Relaxed structures: In2GaPAs2

Biaxial strain was applied to In2GaPAs2 in the (001) plane. Positive strain is tensile. Indices refer to the conventional cell of the ordered crystal (Cm). The atoms and the rest of the lattice relaxed, so that the only stress is the imposed one.

In2GaPAs2 (Cm), -2% biaxial strain in the (001) plane, relaxed in PBEsol:
{"group": "Cm", "cell": {"a": 13.466, "b": 4.068, "c": 5.969, "beta": 114.94}, "sites": [["As", "2a", 0.1587, 0.5, 0.6449], ["As", "2a", 0.4982, 0.5, 0.0225], ["Ga", "2a", 0.4963, 0, 0.2519], ["In", "2a", 0.1694, 0, 0.9243], ["In", "2a", 0.3373, 0.5, 0.5777], ["P", "2a", 0.3402, 0, 0.3286]]}

In2GaPAs2 (Cm), -1% biaxial strain in the (001) plane, relaxed in PBEsol:
{"group": "Cm", "cell": {"a": 13.603, "b": 4.109, "c": 5.924, "beta": 115.08}, "sites": [["As", "2a", 0.1592, 0.5, 0.6454], ["As", "2a", 0.4987, 0.5, 0.0232], ["Ga", "2a", 0.4959, 0, 0.2518], ["In", "2a", 0.1689, 0, 0.9238], ["In", "2a", 0.3368, 0.5, 0.5769], ["P", "2a", 0.3406, 0, 0.3289]]}

In2GaPAs2 (Cm), +1% biaxial strain in the (001) plane, relaxed in PBEsol:
{"group": "Cm", "cell": {"a": 13.794, "b": 4.192, "c": 5.835, "beta": 114.57}, "sites": [["As", "2a", 0.1601, 0.5, 0.674], ["As", "2a", 0.4996, 0.5, 0.9745], ["Ga", "2a", 0.4952, 0, 0.7388], ["In", "2a", 0.168, 0, 0.4132], ["In", "2a", 0.3359, 0.5, 0.0966], ["P", "2a", 0.3412, 0, 0.3529]]}

In2GaPAs2 (Cm), +2% biaxial strain in the (001) plane, relaxed in PBEsol:
{"group": "Cm", "cell": {"a": 13.83, "b": 4.234, "c": 5.79, "beta": 113.73}, "sites": [["As", "2a", 0.1605, 0.5, 0.6743], ["As", "2a", 0.4999, 0.5, 0.9747], ["Ga", "2a", 0.4949, 0, 0.7383], ["In", "2a", 0.1676, 0, 0.4129], ["In", "2a", 0.3355, 0.5, 0.0966], ["P", "2a", 0.3415, 0, 0.3532]]}

In2GaPAs2 (Cm), +2% biaxial strain in the (001) plane, other dimensions held, relaxed in PBEsol:
{"group": "Cm", "cell": {"a": 13.877, "b": 4.234, "c": 5.901, "beta": 114.42}, "sites": [["As", "2a", 0.1604, 0.5, 0.6738], ["As", "2a", 0.4997, 0.5, 0.9747], ["Ga", "2a", 0.4951, 0, 0.7383], ["In", "2a", 0.1677, 0, 0.4134], ["In", "2a", 0.3358, 0.5, 0.097], ["P", "2a", 0.3413, 0, 0.3528]]}
